Rh3AgCu4 (Cm)

This crystal was modelled from Co3AgCu4 (Cm; itself made from Co by substitution) by replacing Co by Rh.

How was it computed?
r2SCAN: meta-GGA DFT (our DFT code), gave the structure
HSE06: hybrid DFT (our DFT code), at the r2SCAN geometry
SevenNet-0: machine-learned potential, relaxed for itself
SOGGA: plane-wave DFT (VASP), at the r2SCAN geometry

Computing times, on virtual CPUs of a shared AMD EPYC server
Method | k-points | One run
r2SCAN (our DFT code) | 15×9×15 | 7.2 min on 2 CPUs
SOGGA (VASP) | 15×9×15 | not given
r2SCAN (our DFT code, second run) | 15×9×15 | 2 min on 4 CPUs
HSE06 (our DFT code) | 12×7×12 | 3.3 min on 16 CPUs
SevenNet-0 | n/a | under 1 s on 1 CPU
One run is the wall time to compute the 8-atom cell from scratch, at fixed geometry with those k-points, plus any analysis of its bands, orbitals and charges, which differs between methods.

HSE06 tends to make a metal's bands too wide and its moments too large, so a GGA is often nearer to measurement. SOGGA is a GGA for solids, which keeps the gradient expansion to second order. The density of states is a broadened average over interpolated bands, and can be 20% or more from the value at the Fermi level itself.

What does the calculation predict?
Formation energy (eV/atom): r2SCAN gives 0.134, SevenNet-0 gives 0.113
Volume per atom (Å³): r2SCAN gives 13.23, SevenNet-0 gives 13.66
Bulk modulus (GPa): SevenNet-0 gives 157
Density of states at E_F (states/eV per atom): r2SCAN gives 1.09, HSE06 gives 0.66, SOGGA gives 1.18

It has no band gap in r2SCAN, and the states at the Fermi level are mainly Rh d. It has none in HSE06 either.

What is known of its stability?
At 0 K, SevenNet-0 finds no imaginary vibration in a supercell of 64 atoms. In r2SCAN it is unstable against its elements.

Where are the atoms?
The crystal is monoclinic (Cm). Its primitive cell in POSCAR format:
Rh3AgCu4
1.0
0 -2.6759 0
-1.0831 0 4.38
-9.0302 1.3379 0.007
Rh Cu Ag
3 4 1
Direct
0.4424 0.9013 0.8847
0.5626 0.1134 0.1252
0.1821 0.1513 0.3641
0.3125 0.3397 0.625
0.9385 0.4032 0.8769
0.6861 0.6396 0.3722
0.0636 0.6115 0.1272
0.8123 0.8398 0.6246